Relaxed structures: Ta2Nb3N5

The amount of As in Ta2Nb3N5 was varied, by putting it in place of one N atom (site 1 of 3) in cells of 30, 20 and 10 atoms. In each cell the atoms and the lattice relaxed.

Ta2Nb3N5 (C2), relaxed in r2SCAN (VASP):
{"group": "C2", "cell": {"a": 10.559, "b": 5.103, "c": 4.124, "beta": 102.56}, "sites": [["N", "2a", 0, 0.6694, 0], ["N", "4c", 0.1017, 0.1655, 0.8011], ["N", "4c", 0.2004, 0.6666, 0.6017], ["Nb", "2b", 0, 0.8345, 0.5], ["Nb", "4c", 0.0995, 0.3333, 0.2995], ["Ta", "4c", 0.2, 0.8327, 0.1006]]}

As substituting for N (site 1 of 3) in Ta2Nb3N5 (C2), 6.67% As, relaxed in r2SCAN (VASP):
30
Lattice="4.4397 -2.5849 4.0822 -0.9115 5.1745 4.0793 -6.2696 -2.5897 4.0748" pbc="T T T"
Nb -0.447 -0.856 2.024
Nb -1.718 1.725 2.867
N 0.348 0.842 3.294
Ta -2.834 -0.801 3.675
N -0.894 -1.695 4.061
N -0.914 3.425 4.081
Ta 1.13 -0.852 4.502
N 3.149 -1.709 4.905
N -2.179 0.873 4.911
Nb -0.133 1.708 5.309
Nb -5.511 -0.825 5.411
N -3.405 -1.701 5.73
N 1.901 0.853 5.709
N -3.393 3.47 5.675
Nb -1.364 -0.864 6.133
N 0.708 -1.706 6.527
N -4.665 0.847 6.547
N 0.657 3.429 6.547
Nb -2.743 -3.389 6.939
Nb -2.63 1.727 6.926
As -0.568 -4.305 7.331
N -0.545 0.843 7.325
Ta -3.877 -0.866 7.745
Ta 1.493 1.725 7.745
N -1.847 -1.709 8.15
Ta 0.222 -0.862 8.572
Ta -5.098 1.597 8.614
N -3.099 0.844 8.933
Nb -0.982 1.783 9.257
Nb -2.337 -0.962 10.14

As substituting for N (site 1 of 3) in Ta2Nb3N5 (C2), 6.67% As, relaxed in PBE (VASP):
30
Lattice="4.4553 -2.5942 4.0933 -0.9185 5.1924 4.094 -6.2862 -2.59 4.0856" pbc="T T T"
Nb -0.446 -0.857 2.028
Nb -1.723 1.733 2.876
N 0.346 0.846 3.305
Ta -2.838 -0.798 3.686
N -0.895 -1.699 4.072
N -0.919 3.437 4.095
Ta 1.134 -0.853 4.515
N 3.162 -1.714 4.92
N -2.184 0.881 4.929
Nb -0.136 1.715 5.326
Nb -5.528 -0.819 5.429
N -3.416 -1.7 5.744
N 1.905 0.858 5.728
N -3.407 3.486 5.695
Nb -1.367 -0.864 6.151
N 0.711 -1.71 6.546
N -4.68 0.859 6.566
N 0.655 3.441 6.569
Nb -2.639 1.738 6.947
Nb -2.75 -3.392 6.957
N -0.55 0.849 7.346
As -0.569 -4.313 7.351
Ta -3.888 -0.861 7.767
Ta 1.498 1.733 7.769
N -1.851 -1.71 8.173
Ta 0.223 -0.862 8.598
Ta -5.113 1.608 8.642
N -3.104 0.854 8.963
Nb -0.985 1.794 9.282
Nb -2.344 -0.961 10.167

As substituting for N (site 1 of 3) in Ta2Nb3N5 (C2), 10% As, relaxed in r2SCAN (VASP):
20
Lattice="5.3827 -2.6049 0.0076 4.4676 2.6061 4.1165 -0.9171 -5.2127 4.1107" pbc="T T T"
Ta 2.053 -0.878 0.407
N 4.074 -1.716 0.803
Nb 4.875 -3.58 2.015
N 1.593 -1.765 2.492
Nb 3.538 -0.8 2.869
N 0.377 -4.383 3.3
As 5.719 -1.731 3.289
Ta 2.438 -3.489 3.703
Ta 7.904 -0.785 3.703
N 4.463 -4.346 4.105
N 4.463 0.885 4.106
Ta 6.569 -3.575 4.607
N 3.198 -1.736 4.95
Nb 5.303 -6.038 5.232
Nb 5.233 -0.838 5.468
N 1.963 -4.311 5.712
N 7.324 -1.747 5.809
Nb 4.026 -3.475 6.16
N 6.096 -4.336 6.605
Nb 8.124 -3.471 7.014

As substituting for N (site 1 of 3) in Ta2Nb3N5 (C2), 10% As, relaxed in PBE (VASP):
20
Lattice="5.399 -2.6136 0.0083 4.4809 2.6132 4.1295 -0.9186 -5.2286 4.1235" pbc="T T T"
Ta 2.058 -0.882 0.41
N 4.09 -1.719 0.81
Nb 4.889 -3.595 2.02
N 1.597 -1.769 2.499
Nb 3.546 -0.8 2.878
N 0.377 -4.397 3.309
As 5.733 -1.737 3.298
Ta 2.447 -3.499 3.714
Ta 7.931 -0.788 3.715
N 4.479 -4.36 4.117
N 4.478 0.884 4.119
Ta 6.59 -3.589 4.624
N 3.213 -1.742 4.967
Nb 5.32 -6.056 5.246
Nb 5.248 -0.841 5.488
N 1.969 -4.323 5.731
N 7.345 -1.755 5.825
Nb 4.04 -3.487 6.179
N 6.114 -4.351 6.627
Nb 8.15 -3.483 7.036

As substituting for N (site 1 of 3) in Ta2Nb3N5 (C2), 20% As, relaxed in r2SCAN (VASP):
10
Lattice="-0.9344 0.0002 4.2004 -0.0037 -5.3485 -0.001 5.4612 2.6781 0.0005" pbc="T T T"
Ta 2.125 -1.022 0.496
N 4.134 -1.744 0.805
Nb 0.811 -3.453 1.255
N 2.927 0.941 1.706
Nb 4.959 1.66 2.035
N 1.647 -1.803 2.544
Nb 3.593 -0.812 2.951
As 0.345 -4.518 3.355
Ta 2.562 -3.486 3.769
N 4.505 0.889 4.183

As substituting for N (site 1 of 3) in Ta2Nb3N5 (C2), 20% As, relaxed in PBE (VASP):
10
Lattice="-0.9362 0 4.2143 -0.0024 -5.3678 -0.0005 5.4744 2.6864 0.001" pbc="T T T"
Ta 2.131 -1.029 0.502
N 4.152 -1.748 0.813
Nb 0.813 -3.464 1.26
N 2.931 0.945 1.709
Nb 4.971 1.66 2.039
N 1.65 -1.81 2.555
Nb 3.6 -0.812 2.962
As 0.345 -4.538 3.365
Ta 2.572 -3.496 3.782
N 4.519 0.889 4.195
